Relaxed structures: MgO

A uniaxial stress strained MgO along [001]. Positive strain is tensile. The atoms and the rest of the lattice relaxed, so that the only stress is the imposed one.

MgO (Fm-3m), -2% uniaxial strain along [001], relaxed in r2SCAN (VASP):
{"group": "I4/mmm", "cell": {"a": 2.981, "c": 4.111}, "sites": [["Mg", "2a", 0, 0, 0], ["O", "2b", 0, 0, 0.5]]}

MgO (Fm-3m), -2% uniaxial strain along [001], relaxed in PBEsol (Quantum ESPRESSO):
{"group": "I4/mmm", "cell": {"a": 2.996, "c": 4.132}, "sites": [["Mg", "2a", 0, 0, 0], ["O", "2b", 0, 0, 0.5]]}

MgO (Fm-3m), -2% uniaxial strain along [001], relaxed in optPBE-vdW (VASP):
{"group": "I4/mmm", "cell": {"a": 3.017, "c": 4.16}, "sites": [["Mg", "2a", 0, 0, 0], ["O", "2b", 0, 0, 0.5]]}

MgO (Fm-3m), -2% uniaxial strain along [001], relaxed in LDA (GPAW):
{"group": "I4/mmm", "cell": {"a": 2.958, "c": 4.081}, "sites": [["Mg", "2a", 0, 0, 0], ["O", "2b", 0, 0, 0.5]]}

MgO (Fm-3m), -2% uniaxial strain along [001], relaxed in LAK (VASP):
{"group": "I4/mmm", "cell": {"a": 2.988, "c": 4.119}, "sites": [["Mg", "2a", 0, 0, 0], ["O", "2b", 0, 0, 0.5]]}

MgO (Fm-3m), -1% uniaxial strain along [001], relaxed in r2SCAN (VASP):
{"group": "I4/mmm", "cell": {"a": 2.973, "c": 4.153}, "sites": [["Mg", "2a", 0, 0, 0], ["O", "2b", 0, 0, 0.5]]}

MgO (Fm-3m), -1% uniaxial strain along [001], relaxed in PBEsol (Quantum ESPRESSO):
{"group": "I4/mmm", "cell": {"a": 2.989, "c": 4.174}, "sites": [["Mg", "2a", 0, 0, 0], ["O", "2b", 0, 0, 0.5]]}

MgO (Fm-3m), -1% uniaxial strain along [001], relaxed in optPBE-vdW (VASP):
{"group": "I4/mmm", "cell": {"a": 3.009, "c": 4.202}, "sites": [["Mg", "2a", 0, 0, 0], ["O", "2b", 0, 0, 0.5]]}

MgO (Fm-3m), -1% uniaxial strain along [001], relaxed in LDA (GPAW):
{"group": "I4/mmm", "cell": {"a": 2.951, "c": 4.122}, "sites": [["Mg", "2a", 0, 0, 0], ["O", "2b", 0, 0, 0.5]]}

MgO (Fm-3m), -1% uniaxial strain along [001], relaxed in LAK (VASP):
{"group": "I4/mmm", "cell": {"a": 2.979, "c": 4.161}, "sites": [["Mg", "2a", 0, 0, 0], ["O", "2b", 0, 0, 0.5]]}

MgO (Fm-3m), +1% uniaxial strain along [001], relaxed in r2SCAN (VASP):
{"group": "I4/mmm", "cell": {"a": 2.96, "c": 4.237}, "sites": [["Mg", "2a", 0, 0, 0], ["O", "2b", 0, 0, 0.5]]}

MgO (Fm-3m), +1% uniaxial strain along [001], relaxed in PBEsol (Quantum ESPRESSO):
{"group": "I4/mmm", "cell": {"a": 2.975, "c": 4.259}, "sites": [["Mg", "2a", 0, 0, 0], ["O", "2b", 0, 0, 0.5]]}

MgO (Fm-3m), +1% uniaxial strain along [001], relaxed in optPBE-vdW (VASP):
{"group": "I4/mmm", "cell": {"a": 2.994, "c": 4.287}, "sites": [["Mg", "2a", 0, 0, 0], ["O", "2b", 0, 0, 0.5]]}

MgO (Fm-3m), +1% uniaxial strain along [001], relaxed in LDA (GPAW):
{"group": "I4/mmm", "cell": {"a": 2.938, "c": 4.206}, "sites": [["Mg", "2a", 0, 0, 0], ["O", "2b", 0, 0, 0.5]]}

MgO (Fm-3m), +1% uniaxial strain along [001], relaxed in LAK (VASP):
{"group": "I4/mmm", "cell": {"a": 2.965, "c": 4.245}, "sites": [["Mg", "2a", 0, 0, 0], ["O", "2b", 0, 0, 0.5]]}

MgO (Fm-3m), +2% uniaxial strain along [001], relaxed in r2SCAN (VASP):
{"group": "I4/mmm", "cell": {"a": 2.953, "c": 4.279}, "sites": [["Mg", "2a", 0, 0, 0], ["O", "2b", 0, 0, 0.5]]}

MgO (Fm-3m), +2% uniaxial strain along [001], relaxed in PBEsol (Quantum ESPRESSO):
{"group": "I4/mmm", "cell": {"a": 2.968, "c": 4.301}, "sites": [["Mg", "2a", 0, 0, 0], ["O", "2b", 0, 0, 0.5]]}

MgO (Fm-3m), +2% uniaxial strain along [001], relaxed in optPBE-vdW (VASP):
{"group": "I4/mmm", "cell": {"a": 2.988, "c": 4.33}, "sites": [["Mg", "2a", 0, 0, 0], ["O", "2b", 0, 0, 0.5]]}

MgO (Fm-3m), +2% uniaxial strain along [001], relaxed in LDA (GPAW):
{"group": "I4/mmm", "cell": {"a": 2.932, "c": 4.247}, "sites": [["Mg", "2a", 0, 0, 0], ["O", "2b", 0, 0, 0.5]]}

MgO (Fm-3m), +2% uniaxial strain along [001], relaxed in LAK (VASP):
{"group": "I4/mmm", "cell": {"a": 2.959, "c": 4.287}, "sites": [["Mg", "2a", 0, 0, 0], ["O", "2b", 0, 0, 0.5]]}

MgO (Fm-3m), +2% uniaxial strain along [001], other dimensions held, relaxed in r2SCAN (VASP):
{"group": "I4/mmm", "cell": {"a": 2.966, "c": 4.279}, "sites": [["Mg", "2a", 0, 0, 0], ["O", "2b", 0, 0, 0.5]]}

MgO (Fm-3m), +2% uniaxial strain along [001], other dimensions held, relaxed in PBEsol (Quantum ESPRESSO):
{"group": "I4/mmm", "cell": {"a": 2.981, "c": 4.301}, "sites": [["Mg", "2a", 0, 0, 0], ["O", "2b", 0, 0, 0.5]]}

MgO (Fm-3m), +2% uniaxial strain along [001], other dimensions held, relaxed in optPBE-vdW (VASP):
{"group": "I4/mmm", "cell": {"a": 3.002, "c": 4.33}, "sites": [["Mg", "2a", 0, 0, 0], ["O", "2b", 0, 0, 0.5]]}

MgO (Fm-3m), +2% uniaxial strain along [001], other dimensions held, relaxed in LDA (GPAW):
{"group": "I4/mmm", "cell": {"a": 2.944, "c": 4.247}, "sites": [["Mg", "2a", 0, 0, 0], ["O", "2b", 0, 0, 0.5]]}

MgO (Fm-3m), +2% uniaxial strain along [001], other dimensions held, relaxed in LAK (VASP):
{"group": "I4/mmm", "cell": {"a": 2.972, "c": 4.287}, "sites": [["Mg", "2a", 0, 0, 0], ["O", "2b", 0, 0, 0.5]]}
